Relaxed structures: Sn2Ge2C

The amount of In in Sn2Ge2C was varied, by putting it in place of one Sn atom (site 2 of 4) in cells of 30, 20 and 10 atoms. In each cell the atoms and the lattice relaxed.

In substituting for Sn (site 2 of 4) in Sn2Ge2C (Cm), 8.33% In, relaxed in r2SCAN:
30
Lattice="6.4899 -5.7853 -0.0032 6.4899 5.7853 -0.0032 -4.7243 0 8.6935" pbc="T T T"
C 8.725 -1.873 0.272
C 2.235 -0.055 0.276
C 8.752 1.928 0.282
Sn 2.748 -1.933 1.399
Sn 9.238 0.004 1.396
In 2.717 1.928 1.351
Ge 5.356 -1.932 1.827
Ge 11.845 0.003 1.824
Ge 5.31 1.928 1.794
Ge 5.747 -3.857 3.23
Ge 5.714 0.018 3.202
Ge 5.714 3.839 3.202
Sn 1.739 1.928 4.023
Sn 1.667 -1.915 4.063
Sn 8.157 -0.013 4.06
Sn 4.68 -3.857 5.607
Sn 4.665 -0.004 5.591
Sn 4.665 3.861 5.591
Ge 2.107 -3.857 5.741
Ge 2.088 0.025 5.754
Ge 2.088 3.832 5.754
Sn 5.631 -1.92 7.41
Sn -0.859 -0.008 7.413
Sn 5.655 1.928 7.387
C 1.426 -3.857 7.621
C 1.403 0.003 7.629
C 1.403 3.854 7.629
Ge 2.055 -1.901 8.488
Ge -4.435 -0.028 8.492
Ge 2.05 1.928 8.515

In substituting for Sn (site 2 of 4) in Sn2Ge2C (Cm), 8.33% In, relaxed in PBE:
30
Lattice="6.5536 -5.83 -0.0005 6.5536 5.83 -0.0005 -4.7669 0 8.8287" pbc="T T T"
C 8.805 -1.889 0.279
C 2.251 -0.054 0.28
C 8.832 1.943 0.288
Sn 2.766 -1.949 1.412
Sn 9.32 0.006 1.412
In 2.732 1.943 1.353
Ge 11.96 0.004 1.85
Ge 5.353 1.943 1.821
Ge 5.407 -1.948 1.85
Ge 5.821 -3.887 3.279
Ge 5.781 0.018 3.251
Ge 5.781 3.868 3.251
Sn 1.7 -1.927 4.133
Sn 8.254 -0.016 4.132
Sn 1.785 1.943 4.086
Sn 4.731 -3.887 5.691
Sn 4.714 -0.008 5.676
Sn 4.714 3.895 5.676
Ge 2.122 -3.887 5.849
Ge 2.102 0.029 5.864
Ge 2.102 3.857 5.864
Sn 5.692 -1.935 7.545
Sn -0.862 -0.008 7.545
Sn 5.714 1.943 7.52
C 1.443 -3.887 7.745
C 1.42 0.004 7.756
C 1.42 3.882 7.756
Ge 2.077 -1.915 8.613
Ge -4.477 -0.028 8.613
Ge 2.072 1.943 8.645

In substituting for Sn (site 2 of 4) in Sn2Ge2C (Cm), 12.5% In, relaxed in r2SCAN:
20
Lattice="-6.4951 1.9238 -0.0031 0.0004 7.6964 -0.0001 -1.7757 -1.9237 -8.6907" pbc="T T T"
C -6.032 -0.045 -8.422
C -6.021 3.893 -8.428
In -5.539 1.925 -7.337
Sn -5.522 5.771 -7.301
Ge -2.949 1.921 -6.88
Ge -2.915 5.774 -6.846
Ge -2.506 0.017 -5.478
Ge -2.542 3.83 -5.468
Sn -6.532 1.921 -4.671
Sn -6.588 5.776 -4.628
Sn -3.599 3.849 -3.082
Sn -3.593 7.698 -3.12
Ge -6.177 3.827 -2.94
Ge -6.168 7.718 -2.94
Sn -2.621 1.909 -1.284
Sn -2.628 5.79 -1.294
C -0.354 1.923 -1.056
C -0.375 5.772 -1.068
Ge -6.204 1.902 -0.185
Ge -6.198 5.794 -0.166

In substituting for Sn (site 2 of 4) in Sn2Ge2C (Cm), 12.5% In, relaxed in PBE:
20
Lattice="-6.5593 1.9341 -0.0137 -0.0007 7.7338 -0.0062 -1.805 -1.926 -8.8611" pbc="T T T"
C -6.11 -0.037 -8.595
C -6.101 3.918 -8.602
In -5.615 1.941 -7.515
Sn -5.598 5.808 -7.469
Ge -2.996 1.937 -7.031
Ge -2.955 5.809 -7.001
Ge -2.525 0.026 -5.593
Ge -2.57 3.856 -5.585
Sn -6.581 1.937 -4.781
Sn -6.648 5.807 -4.734
Sn -3.628 3.869 -3.152
Sn -3.63 7.731 -3.2
Ge -6.247 3.848 -2.977
Ge -6.244 7.765 -2.984
Sn -2.646 1.912 -1.294
Sn -2.654 5.824 -1.305
C -0.36 1.929 -1.07
C -0.381 5.8 -1.087
Ge -6.27 1.911 -0.213
Ge -6.267 5.822 -0.197

In substituting for Sn (site 2 of 4) in Sn2Ge2C (Cm), 25% In, relaxed in r2SCAN:
10
Lattice="0 -3.7374 0 -6.5135 1.8687 -0.0472 -1.8396 1.8687 -8.877" pbc="T T T"
C -6.124 0 -8.664
In -5.594 1.869 -7.525
Ge -3 1.869 -7.023
Ge -2.523 0 -5.601
Sn -6.574 1.869 -4.825
Sn -3.628 0 -3.238
Ge -6.219 0 -2.978
Sn -2.658 -1.869 -1.287
C -0.394 -1.869 -1.071
Ge -6.22 -1.869 -0.2

In substituting for Sn (site 2 of 4) in Sn2Ge2C (Cm), 25% In, relaxed in PBE:
10
Lattice="0 -3.7699 0 -6.5696 1.885 -0.0563 -1.8669 1.885 -9.0202" pbc="T T T"
C -6.199 0 -8.807
In -5.666 1.885 -7.679
Ge -3.048 1.885 -7.136
Ge -2.528 0 -5.699
Sn -6.601 1.885 -4.906
Sn -3.658 0 -3.301
Ge -6.285 0 -3.013
Sn -2.685 -1.885 -1.307
C -0.402 -1.885 -1.078
Ge -6.285 -1.885 -0.216
